Relaxed structures from a DFT study of Si on N's site in AlN (P63mc)

They can include metastable forms and reference structures, such as a clean host or a free molecule. Learned potentials proposed many of the starting structures, and made any amorphous part.

A periodic cell (Al78N77Si, charge +3, atomic moments summing to 1 μB), relaxed in r2SCAN:
156
Lattice="10.8748 2.6908 4.9791 6.2141 5.3816 -9.9581 -1.5535 8.0724 9.9581" pbc="T T T"
Al 7.967 6.208 -7.402
N 4.664 6.306 -5.572
N 7.769 6.302 -5.553
N 10.868 6.279 -5.536
Al 4.688 4.494 -4.962
Al 7.769 4.483 -4.955
Al 6.213 7.206 -4.959
Al 9.339 7.188 -4.92
Al 12.418 7.176 -4.948
N 4.657 4.501 -3.073
N 7.755 4.506 -3.061
N 6.201 7.188 -3.074
N 15.528 7.189 -3.093
N 10.855 9.883 -3.064
N 13.931 9.895 -3.091
N 9.328 7.176 -3.01
N 12.41 7.181 -3.022
N 7.772 9.869 -3.028
Al 3.121 3.596 -2.475
Al 6.202 3.593 -2.485
Al 4.656 6.287 -2.466
Al 7.741 6.292 -2.48
Al 13.982 6.27 -2.5
Al 6.206 8.976 -2.464
Al 9.32 8.988 -2.459
Al 12.384 8.994 -2.482
Al 10.869 6.284 -2.419
Al 15.346 8.907 -2.441
N 1.598 0.868 -0.707
N 3.083 3.584 -0.576
N 6.187 3.583 -0.59
N 4.645 6.276 -0.573
N 7.727 6.286 -0.592
N 14.017 6.293 -0.608
N 6.209 8.976 -0.568
N 9.319 8.993 -0.571
N 12.434 9.002 -0.588
N 4.657 11.676 -0.582
N 7.765 11.668 -0.567
N 10.867 11.662 -0.573
N 13.974 11.674 -0.553
N 10.873 6.27 -0.371
Al 3.118 1.791 -0.011
Al 10.869 4.391 -0.036
Al 4.648 4.487 0.017
Al 7.713 4.5 -0.017
Al 3.099 7.171 0.013
Al 6.181 7.188 0.022
Al 9.214 7.231 -0.031
Al 12.528 7.236 -0.039
Al 4.654 9.872 0.008
Al 7.756 9.882 0.023
Al 10.87 9.882 0.029
Al 13.975 9.897 0.041
Al 6.212 12.56 -0.006
Al 9.321 12.562 0.018
Al 12.405 12.559 0.027
Al 1.581 4.472 0.091
Al 10.873 6.323 1.787
N 3.161 1.816 1.898
N 4.645 4.495 1.917
N 7.708 4.508 1.872
N 3.134 7.212 1.905
N 6.211 7.187 1.917
N 9.282 7.186 1.885
N 12.464 7.19 1.877
N 4.671 9.898 1.905
N 7.777 9.865 1.925
N 10.872 9.853 1.928
N 13.971 9.863 1.929
N 12.411 12.542 1.925
N 6.233 12.566 1.9
N 9.325 12.562 1.922
N 10.87 4.451 2.019
N 1.598 4.575 1.981
N 15.515 12.557 1.953
Al 9.152 3.497 2.366
Al 3.121 3.603 2.547
Al 6.178 3.587 2.502
Al 4.665 6.29 2.505
Al 7.746 6.286 2.506
Al 1.607 6.374 2.526
Al 3.133 8.995 2.491
Al 6.213 8.981 2.501
Al 9.321 8.968 2.522
Al 12.422 8.969 2.524
Al 7.79 11.647 2.51
Al 10.865 11.65 2.52
Al 4.668 11.68 2.494
Al 13.963 11.657 2.526
Al 9.364 14.347 2.516
Al 12.41 14.321 2.513
Al 10.867 4.419 3.965
N 9.264 3.554 4.265
N 3.109 3.587 4.437
N 6.204 3.584 4.404
N 1.575 6.288 4.411
N 4.667 6.283 4.402
N 7.782 6.276 4.403
N 9.336 8.926 4.423
N 12.403 8.924 4.422
N 3.129 8.977 4.384
N 6.223 8.972 4.399
N 10.862 11.649 4.427
N 4.671 11.679 4.39
N 7.774 11.668 4.414
N 13.968 11.655 4.415
N 12.414 14.348 4.416
N -0.002 3.656 4.516
N 10.872 6.023 4.894
Al 4.665 4.499 5
Al 7.754 4.484 4.962
Al 3.129 7.194 4.999
Al 6.213 7.182 4.992
Al 1.6 9.883 4.957
Al 4.676 9.878 4.98
Al 7.767 9.866 4.989
Al 10.87 9.858 5.012
Al 9.321 12.561 5.021
Al 12.421 12.55 4.999
Al 13.976 15.246 4.963
Al 1.598 4.515 5.062
Al 9.286 7.163 5.068
Si 10.885 4.881 6.337
N 1.603 9.893 6.846
N 0.009 7.126 6.859
N 3.104 7.187 6.894
N 6.206 7.185 6.89
N 4.667 9.883 6.876
N 7.741 9.908 6.891
N 10.876 9.878 6.919
N 12.429 12.559 6.901
N 9.265 7.27 6.956
N 9.317 12.574 6.954
Al 0.161 8.883 7.35
Al 1.572 6.27 7.501
Al 4.654 6.293 7.488
Al 7.738 6.304 7.517
Al 3.141 8.976 7.475
Al 6.2 8.977 7.472
Al 9.273 9.066 7.5
Al 7.738 11.682 7.486
Al 10.886 11.671 7.49
Al 10.867 6.755 7.732
N 3.107 8.97 9.371
N 6.195 8.961 9.368
N 9.316 8.981 9.386
N 7.739 11.655 9.409
N 10.893 11.656 9.411
Al 7.737 9.834 9.949
Al 9.274 7.204 10.043
Al 10.889 9.837 9.957
Al 4.654 9.867 9.967
N 7.75 9.812 11.834
N 4.674 9.871 11.87
Al 9.317 8.962 12.464

A periodic cell (Al78N77Si, atomic moments summing to 0.5 μB), relaxed in r2SCAN:
156
Lattice="10.8748 2.6908 4.9791 6.2141 5.3816 -9.9581 -1.5535 8.0724 9.9581" pbc="T T T"
Al 8.048 6.124 -7.322
N 10.899 6.274 -5.552
N 7.845 6.236 -5.451
N 4.587 6.255 -5.468
Al 6.218 7.174 -5.061
Al 12.441 7.181 -4.971
Al 4.653 4.461 -4.935
Al 9.362 7.183 -4.927
N 6.207 7.18 -3.116
N 12.419 7.177 -3.067
N 15.502 7.168 -3.069
N 7.764 9.873 -3.053
N 10.83 9.878 -3.084
N 13.861 9.873 -3.083
N 4.654 4.473 -3.049
N 7.756 4.475 -3.041
N 9.335 7.184 -3.042
Al 3.099 3.581 -2.477
Al 6.203 3.577 -2.471
Al 4.663 6.283 -2.501
Al 7.754 6.288 -2.512
Al 10.874 6.275 -2.469
Al 13.96 6.253 -2.488
Al 6.203 8.965 -2.499
Al 9.304 8.978 -2.471
Al 12.347 8.973 -2.482
Al 15.252 8.892 -2.341
N 1.625 0.856 -0.721
N 3.087 3.578 -0.574
N 6.197 3.582 -0.581
N 4.658 6.277 -0.595
N 7.751 6.29 -0.611
N 10.874 6.278 -0.572
N 13.982 6.276 -0.597
N 6.204 8.97 -0.592
N 9.315 8.975 -0.583
N 12.407 8.977 -0.584
N 4.664 11.684 -0.571
N 7.776 11.655 -0.581
N 10.874 11.658 -0.585
N 13.977 11.663 -0.579
Al 3.104 1.775 0.002
Al 4.643 4.484 0.005
Al 7.743 4.501 -0.023
Al 10.874 4.484 0.003
Al 3.11 7.176 -0.001
Al 6.204 7.179 0
Al 9.302 7.18 -0.023
Al 12.436 7.183 -0.011
Al 4.663 9.883 0.008
Al 7.759 9.862 0.002
Al 10.859 9.869 0.014
Al 6.231 12.573 0.007
Al 9.324 12.555 0.008
Al 12.421 12.561 0.006
Al 13.937 9.886 0.058
Si 0.04 1.771 1.812
N 3.224 1.775 1.907
N 1.543 4.521 1.91
N 4.64 4.482 1.906
N 7.737 4.502 1.865
N 10.875 4.482 1.917
N 3.118 7.191 1.897
N 6.205 7.178 1.901
N 9.299 7.179 1.864
N 12.448 7.189 1.875
N 7.779 9.834 1.9
N 4.662 9.888 1.908
N 10.876 9.859 1.911
N 13.966 9.88 1.939
N 6.288 12.475 1.911
N 9.345 12.544 1.913
N 12.428 12.556 1.908
N 15.516 12.571 1.939
Al 9.27 3.57 2.402
Al 10.871 6.325 2.404
Al 3.088 3.567 2.498
Al 6.203 3.592 2.485
Al 1.573 6.316 2.489
Al 4.658 6.276 2.488
Al 7.76 6.281 2.482
Al 3.118 8.98 2.485
Al 6.21 8.971 2.489
Al 9.324 8.953 2.491
Al 12.425 8.967 2.51
Al 7.816 11.601 2.504
Al 10.888 11.65 2.504
Al 4.673 11.69 2.501
Al 13.973 11.669 2.521
Al 9.402 14.339 2.505
Al 12.45 14.347 2.5
N 9.254 3.562 4.265
N 10.866 6.346 4.268
N 3.095 3.582 4.401
N 6.2 3.588 4.386
N 1.566 6.285 4.385
N 4.66 6.28 4.388
N 7.768 6.276 4.388
N 3.114 8.972 4.381
N 6.212 8.969 4.391
N 9.319 8.971 4.39
N 12.427 8.968 4.405
N 7.782 11.646 4.404
N 4.662 11.671 4.405
N 10.879 11.658 4.402
N 13.983 11.668 4.412
N 12.437 14.35 4.401
N -0.016 3.664 4.489
Al 10.879 4.48 4.548
Al 1.57 4.505 5.021
Al 4.65 4.488 4.975
Al 7.765 4.48 4.969
Al 3.113 7.183 4.981
Al 6.214 7.174 4.98
Al 9.324 7.172 4.971
Al 12.402 7.165 4.979
Al 1.564 9.868 4.96
Al 4.662 9.87 4.979
Al 7.767 9.857 4.985
Al 10.872 9.864 4.983
Al 6.228 12.522 5.032
Al 9.327 12.554 4.993
Al 12.429 12.558 4.988
Al 13.982 15.278 4.979
N 0.004 7.148 6.846
N 1.576 9.878 6.844
N 3.1 7.183 6.879
N 6.2 7.182 6.88
N 9.256 7.271 6.875
N 4.655 9.866 6.876
N 7.74 9.9 6.882
N 10.869 9.874 6.888
N 12.42 12.546 6.885
N 9.317 12.558 6.895
Al 0.048 8.941 7.382
Al 1.554 6.281 7.482
Al 4.65 6.285 7.471
Al 7.753 6.285 7.473
Al 3.108 8.973 7.473
Al 6.203 8.973 7.466
Al 9.283 9.033 7.47
Al 7.758 11.675 7.49
Al 10.87 11.661 7.478
Al 10.803 6.563 7.619
N 3.118 8.964 9.37
N 6.21 8.967 9.363
N 9.311 8.979 9.363
N 7.76 11.668 9.388
N 10.873 11.658 9.378
Al 7.757 9.864 9.948
Al 10.876 9.852 9.941
Al 9.283 7.204 10.015
Al 4.662 9.865 9.963
N 7.775 9.847 11.832
N 4.704 9.869 11.861
Al 9.326 8.983 12.464

A periodic cell (Al78N77Si, charge +2, atomic moments summing to 1.6 μB), relaxed in r2SCAN:
156
Lattice="10.8748 2.6908 4.9791 6.2141 5.3816 -9.9581 -1.5535 8.0724 9.9581" pbc="T T T"
Al 8.065 6.113 -7.316
N 10.876 6.279 -5.555
N 4.633 6.269 -5.511
N 7.795 6.267 -5.5
Al 6.213 7.179 -4.971
Al 12.43 7.177 -4.965
Al 4.665 4.46 -4.932
Al 9.352 7.194 -4.924
N 4.66 4.483 -3.053
N 15.503 7.132 -3.078
N 6.215 7.18 -3.078
N 12.418 7.174 -3.057
N 7.767 9.865 -3.055
N 10.847 9.876 -3.079
N 13.921 9.868 -3.082
N 7.764 4.484 -3.04
N 9.332 7.176 -3.041
Al 3.109 3.59 -2.478
Al 6.208 3.581 -2.468
Al 13.947 6.228 -2.486
Al 4.664 6.283 -2.476
Al 7.763 6.285 -2.478
Al 10.873 6.268 -2.451
Al 6.209 8.97 -2.474
Al 9.314 8.974 -2.467
Al 12.362 8.972 -2.482
Al 15.238 8.806 -2.348
N 1.609 0.866 -0.68
N 3.095 3.584 -0.578
N 6.202 3.583 -0.577
N 4.659 6.28 -0.581
N 7.756 6.289 -0.586
N 13.989 6.283 -0.593
N 6.21 8.973 -0.578
N 9.323 8.979 -0.58
N 12.424 8.981 -0.589
N 4.661 11.678 -0.577
N 7.774 11.659 -0.579
N 10.876 11.662 -0.584
N 13.983 11.661 -0.58
N 10.877 6.274 -0.536
Al 3.12 1.792 -0.008
Al 4.653 4.488 0.008
Al 7.742 4.499 -0.012
Al 10.876 4.485 0.043
Al 3.113 7.184 0.004
Al 6.205 7.182 0.013
Al 9.301 7.19 -0.011
Al 12.446 7.192 -0.008
Al 4.662 9.876 0.011
Al 7.765 9.864 0.007
Al 10.869 9.875 0.015
Al 13.953 9.888 0.049
Al 6.224 12.552 -0.004
Al 9.327 12.556 0.01
Al 12.422 12.559 0.01
Si 0.006 1.792 1.596
N 3.167 1.791 1.903
N 1.576 4.535 1.9
N 4.648 4.486 1.908
N 7.73 4.503 1.88
N 3.128 7.195 1.9
N 6.21 7.181 1.909
N 9.291 7.197 1.88
N 12.456 7.201 1.882
N 4.665 9.88 1.91
N 7.769 9.852 1.906
N 10.875 9.864 1.913
N 13.982 9.878 1.929
N 6.248 12.516 1.906
N 9.328 12.555 1.916
N 12.427 12.551 1.909
N 15.53 12.564 1.928
N 10.875 4.486 2.044
Al 9.217 3.535 2.392
Al 10.873 6.396 2.393
Al 3.109 3.592 2.507
Al 6.195 3.592 2.495
Al 1.586 6.336 2.493
Al 4.665 6.282 2.497
Al 7.755 6.288 2.491
Al 3.12 8.977 2.494
Al 6.211 8.969 2.5
Al 9.318 8.978 2.499
Al 12.434 8.987 2.506
Al 7.805 11.614 2.505
Al 4.663 11.66 2.509
Al 10.881 11.655 2.504
Al 13.979 11.668 2.517
Al 9.388 14.344 2.504
Al 12.434 14.334 2.499
Al 10.874 4.487 4.165
N 9.264 3.559 4.297
N 10.872 6.345 4.298
N -0.002 3.619 4.447
N 3.101 3.586 4.402
N 6.203 3.586 4.396
N 1.565 6.278 4.387
N 4.663 6.281 4.395
N 7.773 6.275 4.394
N 3.115 8.97 4.39
N 6.216 8.973 4.4
N 9.317 8.978 4.4
N 12.429 8.979 4.402
N 4.663 11.668 4.405
N 7.768 11.665 4.403
N 10.868 11.661 4.403
N 13.982 11.671 4.41
N 12.423 14.346 4.4
Al 1.579 4.5 5.024
Al 4.656 4.493 4.983
Al 7.754 4.485 4.967
Al 3.117 7.181 4.988
Al 6.215 7.178 4.983
Al 9.314 7.186 4.967
Al 12.428 7.188 4.971
Al 1.573 9.872 4.967
Al 4.665 9.865 4.987
Al 7.763 9.87 4.992
Al 10.873 9.871 4.989
Al 6.215 12.529 5.036
Al 9.323 12.558 5.003
Al 12.421 12.551 4.99
Al 13.973 15.244 4.972
N 0.01 7.14 6.859
N 3.105 7.181 6.886
N 6.212 7.179 6.883
N 9.29 7.228 6.876
N 1.588 9.881 6.857
N 4.664 9.87 6.882
N 7.75 9.897 6.893
N 10.872 9.87 6.898
N 12.417 12.531 6.893
N 9.318 12.557 6.907
Al 0.102 8.913 7.374
Al 1.566 6.27 7.484
Al 4.658 6.285 7.476
Al 7.755 6.287 7.483
Al 3.127 8.971 7.477
Al 6.209 8.972 7.472
Al 9.29 9.025 7.472
Al 7.764 11.677 7.507
Al 10.864 11.658 7.496
Al 10.869 6.621 7.61
N 3.114 8.967 9.375
N 6.212 8.966 9.367
N 9.32 8.965 9.366
N 7.771 11.667 9.422
N 10.869 11.661 9.415
Al 7.761 9.849 9.949
Al 10.88 9.845 9.948
Al 9.291 7.188 10.006
Al 4.665 9.864 9.963
N 7.769 9.834 11.84
N 4.688 9.873 11.864
Al 9.325 8.97 12.461

A periodic cell (Al78N77Si, charge +5), relaxed in r2SCAN:
156
Lattice="10.8748 2.6908 4.9791 6.2141 5.3816 -9.9581 -1.5535 8.0724 9.9581" pbc="T T T"
Al 7.92 6.23 -7.395
N 4.681 6.31 -5.567
N 7.758 6.314 -5.56
N 10.873 6.289 -5.557
Al 4.678 4.488 -4.962
Al 7.752 4.495 -4.954
Al 12.43 7.179 -4.964
Al 6.22 7.208 -4.95
Al 9.347 7.173 -4.926
N 4.668 4.5 -3.077
N 7.759 4.508 -3.061
N 6.223 7.19 -3.064
N 12.431 7.18 -3.052
N 15.546 7.207 -3.074
N 10.881 9.869 -3.059
N 13.994 9.887 -3.087
N 9.334 7.176 -3.034
N 7.8 9.861 -2.975
Al 3.143 3.589 -2.495
Al 6.212 3.588 -2.488
Al 4.681 6.284 -2.473
Al 7.767 6.293 -2.457
Al 13.977 6.281 -2.475
Al 12.414 8.97 -2.469
Al 10.883 6.28 -2.443
Al 15.401 8.918 -2.426
Al 6.219 8.964 -2.433
Al 9.356 8.959 -2.414
N 1.609 0.873 -0.635
N 3.118 3.588 -0.587
N 6.215 3.583 -0.59
N 4.68 6.276 -0.583
N 7.778 6.275 -0.561
N 13.996 6.291 -0.578
N 12.438 8.975 -0.567
N 4.667 11.69 -0.568
N 7.768 11.668 -0.556
N 10.866 11.662 -0.587
N 13.97 11.654 -0.568
N 10.884 6.266 -0.497
N 6.218 8.975 -0.548
N 9.336 8.968 -0.529
Al 1.645 4.55 -0.086
Al 3.134 1.792 -0.012
Al 4.681 4.489 0.005
Al 7.755 4.479 -0.007
Al 10.877 4.471 0.029
Al 3.166 7.216 -0.032
Al 6.226 7.182 0.018
Al 9.308 7.183 0.026
Al 12.455 7.19 0.012
Al 4.671 9.885 0.017
Al 7.769 9.872 0.027
Al 10.882 9.88 0.029
Al 13.973 9.869 0.039
Al 6.221 12.557 0.017
Al 9.325 12.565 0.017
Al 12.401 12.556 0.013
N 3.102 1.82 1.89
N 1.388 4.435 1.908
N 4.609 4.489 1.909
N 7.732 4.488 1.889
N 3.184 7.217 1.865
N 6.221 7.179 1.913
N 12.447 7.196 1.949
N 4.668 9.903 1.911
N 7.759 9.888 1.927
N 10.88 9.88 1.936
N 13.999 9.882 1.927
N 6.2 12.601 1.908
N 9.316 12.575 1.913
N 12.424 12.556 1.908
N 9.313 7.19 1.964
N 15.521 12.563 1.994
N 10.877 4.477 2.105
Al 10.883 6.342 2.341
Al 1.661 6.423 2.346
Al 9.214 3.52 2.422
Al 3.099 3.574 2.541
Al 6.181 3.584 2.496
Al 4.692 6.278 2.498
Al 7.744 6.271 2.488
Al 3.133 9.011 2.484
Al 6.206 8.978 2.487
Al 9.312 9.014 2.486
Al 12.444 9.011 2.495
Al 4.665 11.679 2.511
Al 7.772 11.677 2.497
Al 10.868 11.684 2.505
Al 13.958 11.67 2.541
Al 12.425 14.34 2.492
Al 9.348 14.358 2.503
N 9.27 3.557 4.339
Al 10.874 4.389 4.263
N 1.453 6.142 4.254
N 3.119 3.577 4.42
N 6.21 3.589 4.396
N 4.646 6.268 4.392
N 7.754 6.276 4.398
N 3.091 8.941 4.375
N 6.196 8.966 4.384
N 9.305 9.01 4.415
N 12.444 9.006 4.418
N 4.66 11.665 4.399
N 7.754 11.701 4.392
N 10.869 11.682 4.409
N 13.982 11.689 4.419
N 12.431 14.359 4.396
N 0.002 3.65 4.561
N 10.875 6.249 4.62
Al 9.229 7.243 4.883
Al 7.708 9.916 4.935
Al 10.874 9.906 4.945
Al 4.679 4.482 5.004
Al 7.751 4.479 4.968
Al 3.11 7.16 4.961
Al 6.192 7.183 4.983
Al 1.576 9.878 4.969
Al 4.648 9.862 4.977
Al 9.315 12.576 4.997
Al 12.424 12.574 4.995
Al 13.978 15.24 4.986
Al 1.649 4.408 5.158
Si 10.871 5.977 6.494
N 7.695 9.915 6.843
N 0.015 7.135 6.855
N 9.484 7.127 6.884
N 3.094 7.161 6.851
N 6.252 7.176 6.883
N 1.581 9.877 6.86
N 4.65 9.867 6.871
N 10.878 9.852 6.877
N 9.32 12.559 6.91
N 12.428 12.56 6.9
Al 9.218 9.11 7.312
Al 0.111 8.912 7.413
Al 1.575 6.269 7.524
Al 4.667 6.279 7.476
Al 7.769 6.267 7.511
Al 3.122 8.963 7.464
Al 6.178 8.969 7.462
Al 7.748 11.704 7.484
Al 10.874 11.693 7.491
Al 10.879 7.666 8.325
N 9.425 8.836 9.228
N 3.117 8.968 9.363
N 6.225 8.958 9.353
N 7.793 11.635 9.403
N 10.872 11.649 9.407
Al 7.766 9.826 9.922
Al 4.668 9.866 9.957
Al 10.881 9.874 9.97
Al 9.23 7.101 10.13
N 7.792 9.825 11.809
N 4.667 9.873 11.858
Al 9.327 8.971 12.493

A periodic cell (Al78N77Si, charge +4, atomic moments summing to 0.4 μB), relaxed in r2SCAN:
156
Lattice="10.8748 2.6908 4.9791 6.2141 5.3816 -9.9581 -1.5535 8.0724 9.9581" pbc="T T T"
Al 7.777 6.239 -7.364
N 10.874 6.295 -5.554
N 4.655 6.287 -5.506
N 7.773 6.295 -5.503
Al 12.431 7.18 -4.962
Al 4.664 4.476 -4.942
Al 7.75 4.488 -4.937
Al 6.215 7.185 -4.948
Al 9.343 7.166 -4.92
N 4.663 4.488 -3.057
N 6.22 7.191 -3.051
N 12.434 7.179 -3.055
N 15.539 7.186 -3.065
N 10.898 9.864 -3.058
N 14.049 9.865 -3.067
N 7.754 4.497 -3.046
N 9.334 7.182 -3.03
N 7.802 9.866 -2.973
Al 3.129 3.583 -2.496
Al 6.207 3.58 -2.476
Al 4.675 6.281 -2.476
Al 7.766 6.291 -2.459
Al 13.979 6.284 -2.47
Al 12.447 8.967 -2.467
Al 10.883 6.284 -2.448
Al 15.527 8.92 -2.39
Al 6.219 8.964 -2.433
Al 9.364 8.963 -2.414
N 1.582 0.885 -0.626
N 3.111 3.587 -0.582
N 6.212 3.578 -0.579
N 4.675 6.274 -0.581
N 7.778 6.273 -0.562
N 13.986 6.281 -0.572
N 12.433 8.976 -0.566
N 4.665 11.689 -0.566
N 7.762 11.677 -0.556
N 10.864 11.666 -0.586
N 13.973 11.651 -0.57
N 10.882 6.273 -0.529
N 6.215 8.975 -0.549
N 9.332 8.974 -0.531
Al 3.11 1.79 0.009
Al 4.675 4.484 0.007
Al 7.759 4.474 -0.003
Al 10.872 4.484 0.039
Al 3.165 7.223 -0.033
Al 6.224 7.175 0.016
Al 9.314 7.182 0.023
Al 12.443 7.186 0.015
Al 4.668 9.891 0.018
Al 7.766 9.877 0.025
Al 10.88 9.881 0.025
Al 13.969 9.861 0.047
Al 6.214 12.563 0.029
Al 9.319 12.566 0.022
Al 12.404 12.554 0.013
N 3.04 1.798 1.912
N 1.371 4.428 1.889
N 4.601 4.477 1.913
N 7.741 4.48 1.894
N 3.178 7.212 1.865
N 6.216 7.174 1.912
N 9.307 7.196 1.943
N 12.447 7.201 1.937
N 4.665 9.892 1.913
N 7.753 9.89 1.923
N 10.877 9.889 1.932
N 13.993 9.89 1.936
N 6.199 12.583 1.916
N 9.31 12.575 1.915
N 12.423 12.563 1.908
N 10.872 4.493 2.002
N 15.518 12.568 1.998
Al 1.651 6.419 2.339
Al 9.263 3.549 2.433
Al 10.878 6.341 2.415
Al 3.082 3.557 2.535
Al 6.187 3.583 2.499
Al 4.687 6.269 2.497
Al 7.75 6.269 2.478
Al 3.125 9.009 2.486
Al 6.204 8.974 2.488
Al 9.307 9.014 2.473
Al 12.438 9.011 2.485
Al 4.661 11.671 2.516
Al 7.762 11.683 2.501
Al 10.864 11.691 2.503
Al 13.954 11.674 2.546
Al 9.31 14.358 2.508
Al 12.419 14.351 2.493
N 9.291 3.571 4.348
N 1.454 6.14 4.252
N 3.113 3.575 4.418
N 6.219 3.593 4.401
N 4.643 6.262 4.393
N 7.756 6.275 4.395
N 10.872 6.376 4.421
N 3.083 8.936 4.378
N 6.191 8.962 4.387
N 9.295 9.033 4.407
N 12.447 9.03 4.411
N 4.653 11.659 4.411
N 7.75 11.701 4.397
N 10.867 11.694 4.405
N 13.979 11.695 4.423
N 12.433 14.367 4.395
Al 10.872 4.452 4.518
N -0.002 3.644 4.575
Al 9.234 7.261 4.844
Al 12.509 7.26 4.847
Al 7.701 9.919 4.934
Al 10.871 9.917 4.934
Al 4.679 4.475 5.004
Al 7.768 4.478 4.986
Al 3.1 7.152 4.96
Al 6.192 7.176 4.981
Al 1.561 9.87 4.976
Al 4.639 9.857 4.983
Al 9.31 12.58 4.993
Al 12.423 12.582 4.996
Al 13.978 15.245 4.999
Al 1.644 4.407 5.16
Si 10.874 5.972 6.45
N 7.689 9.91 6.842
N 0.007 7.146 6.856
N 9.497 7.117 6.862
N 3.092 7.157 6.853
N 6.258 7.165 6.884
N 1.561 9.868 6.869
N 4.642 9.857 6.879
N 10.872 9.85 6.869
N 9.316 12.56 6.901
N 12.423 12.559 6.898
Al 9.217 9.11 7.308
Al 0.052 8.94 7.425
Al 7.784 6.248 7.505
Al 1.565 6.279 7.524
Al 4.667 6.275 7.475
Al 3.104 8.96 7.47
Al 6.175 8.961 7.466
Al 7.747 11.702 7.486
Al 10.868 11.697 7.488
Al 10.87 7.639 8.313
N 9.417 8.831 9.225
N 3.101 8.971 9.373
N 6.22 8.957 9.358
N 7.791 11.633 9.391
N 10.866 11.644 9.392
Al 7.767 9.83 9.925
Al 4.659 9.862 9.965
Al 10.875 9.876 9.968
Al 9.23 7.097 10.134
N 7.788 9.836 11.815
N 4.646 9.869 11.864
Al 9.321 8.979 12.495

A periodic cell (Al32N31Si, charge +3, atomic moments summing to 1 μB), relaxed in r2SCAN:
64
Lattice="7.7677 2.6908 -4.9791 -1.5535 8.0724 -4.9791 7.7677 2.6908 4.9791" pbc="T T T"
N 7.776 9.838 -8.057
N 4.616 9.842 -7.994
Al 6.201 8.992 -7.437
N 7.776 6.393 -5.68
N 6.205 8.99 -5.553
N 9.335 8.996 -5.575
N 4.67 6.295 -5.537
N 3.116 8.987 -5.548
N 10.899 11.704 -5.548
Al 0.022 7.182 -4.984
Al 3.104 7.189 -4.961
Al 6.211 7.202 -4.976
Al 9.319 7.211 -4.98
Al 7.769 9.843 -4.992
Al 10.87 9.897 -4.969
Al 4.636 4.543 -4.91
Al 4.664 9.814 -4.902
Al 12.449 12.538 -4.911
Si 7.353 4.254 -3.669
N 1.555 4.524 -3.128
N 10.882 4.493 -3.064
N 3.107 7.205 -3.069
N 6.171 7.228 -3.07
N 9.314 7.174 -3.078
N 7.772 9.83 -3.109
N 10.862 9.858 -3.075
N 13.923 9.916 -3.103
N 4.583 4.498 -3.011
N 12.396 7.207 -3.016
N 4.66 9.883 -3.013
Al -0.028 3.788 -2.602
Al 3.02 3.593 -2.477
Al 1.587 6.288 -2.486
Al 4.636 6.309 -2.455
Al 10.855 6.279 -2.462
Al 3.116 8.971 -2.455
Al 6.215 9.006 -2.456
Al 9.332 8.97 -2.486
Al 10.842 11.604 -2.459
Al 9.469 3.485 -2.437
Al 7.728 6.477 -2.443
Al 12.41 9.004 -2.449
Al 5.805 3.382 -2.173
Al 0.16 1.906 -0.963
N 1.643 0.879 -0.692
N 3.094 3.598 -0.577
N 9.309 3.61 -0.564
N 4.648 6.299 -0.569
N 7.759 6.279 -0.572
N 10.912 6.298 -0.58
N 6.223 9.005 -0.57
N 9.331 8.98 -0.6
N 6.174 3.592 -0.392
N 14.164 6.403 -0.268
Al 3.122 1.809 0.014
Al 7.77 4.506 0.02
Al 10.906 4.52 -0.001
Al 6.176 7.212 -0.004
Al 9.351 7.204 -0.026
Al 4.585 4.549 0.072
N 10.908 4.506 1.883
N 7.789 4.521 2.058
Al 6.156 3.592 2.302
Al 9.461 3.503 2.381
